Relaxed structures: Ti2NbN3

Biaxial strain was applied to Ti2NbN3 in the (0001) plane. Positive strain is tensile. Indices refer to the conventional cell of the ordered crystal (P-3m1). On the cubic axes of the simpler crystal in which Ti and Nb aren't told apart, (0001) is of the type {111}. The atoms and the rest of the lattice relaxed, so that the only stress is the imposed one.

Ti2NbN3 (P-3m1), +0.8% biaxial strain in the (0001) plane, relaxed in PBEsol (VASP):
{"group": "P-3m1", "cell": {"a": 3.032, "c": 7.384}, "sites": [["N", "1b", 0, 0, 0.5], ["N", "2d", "1/3", "2/3", 0.8222], ["Nb", "1a", 0, 0, 0], ["Ti", "2d", "1/3", "2/3", 0.3365]]}

Ti2NbN3 (P-3m1), +1.6% biaxial strain in the (0001) plane, relaxed in PBEsol (VASP):
{"group": "P-3m1", "cell": {"a": 3.056, "c": 7.335}, "sites": [["N", "1b", 0, 0, 0.5], ["N", "2d", "1/3", "2/3", 0.8229], ["Nb", "1a", 0, 0, 0], ["Ti", "2d", "1/3", "2/3", 0.3362]]}

Ti2NbN3 (P-3m1), +2.4% biaxial strain in the (0001) plane, relaxed in PBEsol (VASP):
{"group": "P-3m1", "cell": {"a": 3.08, "c": 7.285}, "sites": [["N", "1b", 0, 0, 0.5], ["N", "2d", "1/3", "2/3", 0.8235], ["Nb", "1a", 0, 0, 0], ["Ti", "2d", "1/3", "2/3", 0.3358]]}

Ti2NbN3 (P-3m1), +2.4% biaxial strain in the (0001) plane, other dimensions held, relaxed in PBEsol (VASP):
{"group": "P-3m1", "cell": {"a": 3.08, "c": 7.434}, "sites": [["N", "1b", 0, 0, 0.5], ["N", "2d", "1/3", "2/3", 0.8234], ["Nb", "1a", 0, 0, 0], ["Ti", "2d", "1/3", "2/3", 0.336]]}
